Relaxed structures: MoB2

In MoB2, one Mo atom in 8 was replaced by Al or Sc. All runs used one cell of 24 atoms, in which the atoms and the lattice relaxed.

MoB2 (R-3m), relaxed in BEEF-vdW (VASP):
{"group": "R-3m", "cell": {"a": 3.017, "c": 21.012}, "sites": [["B", "6c", 0, 0, 0.1815], ["B", "6c", 0, 0, 0.3321], ["Mo", "6c", 0, 0, 0.0758]]}

Al substituting for Mo in MoB2 (R-3m), 1 in 8, relaxed in r2SCAN (our DFT code):
{"group": "R3m", "cell": {"a": 6.011, "c": 20.91}, "sites": [["Al", "3a", 0, 0, 0.0814], ["B", "3a", 0, 0, 0.1822], ["B", "3a", 0, 0, 0.3322], ["B", "3a", 0, 0, 0.6699], ["B", "3a", 0, 0, 0.8178], ["B", "9b", 0.0005, 0.5003, 0.1804], ["B", "9b", 0.0007, 0.5004, 0.6666], ["B", "9b", 0.1683, 0.3367, 0.1528], ["B", "9b", 0.1691, 0.3381, 0.6662], ["Mo", "3a", 0, 0, 0.9241], ["Mo", "9b", 0.0003, 0.5002, 0.0744], ["Mo", "9b", 0.1699, 0.3399, 0.257]]}

Al substituting for Mo in MoB2 (R-3m), 1 in 8, relaxed in PBEsol (our DFT code):
{"group": "R3m", "cell": {"a": 5.988, "c": 20.826}, "sites": [["Al", "3a", 0, 0, 0.0812], ["B", "3a", 0, 0, 0.1826], ["B", "3a", 0, 0, 0.3321], ["B", "3a", 0, 0, 0.6697], ["B", "3a", 0, 0, 0.8175], ["B", "9b", 0.0003, 0.5001, 0.1807], ["B", "9b", 0.0007, 0.5003, 0.6667], ["B", "9b", 0.1686, 0.3373, 0.1526], ["B", "9b", 0.1689, 0.3378, 0.6661], ["Mo", "3a", 0, 0, 0.9242], ["Mo", "9b", 0.0004, 0.5002, 0.0744], ["Mo", "9b", 0.1696, 0.3392, 0.2571]]}

Al substituting for Mo in MoB2 (R-3m), 1 in 8, relaxed in BEEF-vdW (VASP):
{"group": "R3m", "cell": {"a": 6.018, "c": 21.05}, "sites": [["Al", "3a", 0, 0, 0.9186], ["B", "3a", 0, 0, 0.182], ["B", "3a", 0, 0, 0.3304], ["B", "3a", 0, 0, 0.6678], ["B", "3a", 0, 0, 0.8179], ["B", "9b", 0.003, 0.5015, 0.1805], ["B", "9b", 0.0048, 0.5024, 0.667], ["B", "9b", 0.1669, 0.3337, 0.153], ["B", "9b", 0.1671, 0.3342, 0.6666], ["Mo", "3a", 0, 0, 0.0762], ["Mo", "9b", 0.006, 0.503, 0.0766], ["Mo", "9b", 0.1668, 0.3336, 0.2586]]}

Al substituting for Mo in MoB2 (R-3m), 1 in 8, relaxed in r2SCAN+SOC (our DFT code):
{"group": "R3m", "cell": {"a": 6.011, "c": 20.912}, "sites": [["Al", "3a", 0, 0, 0.0814], ["B", "3a", 0, 0, 0.1822], ["B", "3a", 0, 0, 0.3322], ["B", "3a", 0, 0, 0.6699], ["B", "3a", 0, 0, 0.8178], ["B", "9b", 0.0005, 0.5003, 0.1804], ["B", "9b", 0.0007, 0.5004, 0.6666], ["B", "9b", 0.1683, 0.3367, 0.1528], ["B", "9b", 0.1691, 0.3381, 0.6662], ["Mo", "3a", 0, 0, 0.9241], ["Mo", "9b", 0.0003, 0.5002, 0.0744], ["Mo", "9b", 0.1699, 0.3399, 0.257]]}

Sc substituting for Mo in MoB2 (R-3m), 1 in 8, relaxed in r2SCAN (our DFT code):
{"group": "R3m", "cell": {"a": 6.039, "c": 21.095}, "sites": [["B", "3a", 0, 0, 0.1839], ["B", "3a", 0, 0, 0.3327], ["B", "3a", 0, 0, 0.6695], ["B", "3a", 0, 0, 0.818], ["B", "9b", 0.0001, 0.5, 0.1809], ["B", "9b", 0.167, 0.3341, 0.6651], ["B", "9b", 0.1675, 0.3351, 0.9991], ["B", "9b", 0.1689, 0.3378, 0.1543], ["Mo", "3a", 0, 0, 0.9239], ["Mo", "9b", 0.0003, 0.5002, 0.075], ["Mo", "9b", 0.1691, 0.3382, 0.2576], ["Sc", "3a", 0, 0, 0.0759]]}

Sc substituting for Mo in MoB2 (R-3m), 1 in 8, relaxed in PBEsol (our DFT code):
{"group": "R3m", "cell": {"a": 6.012, "c": 20.988}, "sites": [["B", "3a", 0, 0, 0.1839], ["B", "3a", 0, 0, 0.3326], ["B", "3a", 0, 0, 0.6692], ["B", "3a", 0, 0, 0.8178], ["B", "9b", 0.1667, 0.3334, 0.5146], ["B", "9b", 0.167, 0.3341, 0.6652], ["B", "9b", 0.1674, 0.3349, 0.9993], ["B", "9b", 0.1689, 0.3377, 0.1538], ["Mo", "3a", 0, 0, 0.9241], ["Mo", "9b", 0.0004, 0.5002, 0.075], ["Mo", "9b", 0.1687, 0.3374, 0.2577], ["Sc", "3a", 0, 0, 0.0756]]}

Sc substituting for Mo in MoB2 (R-3m), 1 in 8, relaxed in BEEF-vdW (VASP):
{"group": "R3m", "cell": {"a": 6.045, "c": 21.226}, "sites": [["B", "3a", 0, 0, 0.1818], ["B", "3a", 0, 0, 0.3309], ["B", "3a", 0, 0, 0.6673], ["B", "3a", 0, 0, 0.8164], ["B", "9b", 0, 0.5, 0.8191], ["B", "9b", 0.0007, 0.5004, 0.6681], ["B", "9b", 0.0016, 0.5008, 0.3341], ["B", "9b", 0.0039, 0.502, 0.1791], ["Mo", "3a", 0, 0, 0.0763], ["Mo", "9b", 0.0041, 0.502, 0.076], ["Mo", "9b", 0.1668, 0.3336, 0.258], ["Sc", "3a", 0, 0, 0.9241]]}

Sc substituting for Mo in MoB2 (R-3m), 1 in 8, relaxed in r2SCAN+SOC (our DFT code):
{"group": "R3m", "cell": {"a": 6.039, "c": 21.095}, "sites": [["B", "3a", 0, 0, 0.1839], ["B", "3a", 0, 0, 0.3327], ["B", "3a", 0, 0, 0.6695], ["B", "3a", 0, 0, 0.818], ["B", "9b", 0.0001, 0.5, 0.1809], ["B", "9b", 0.167, 0.3341, 0.6651], ["B", "9b", 0.1675, 0.3351, 0.9991], ["B", "9b", 0.1689, 0.3378, 0.1543], ["Mo", "3a", 0, 0, 0.9239], ["Mo", "9b", 0.0003, 0.5001, 0.075], ["Mo", "9b", 0.1691, 0.3382, 0.2576], ["Sc", "3a", 0, 0, 0.0759]]}
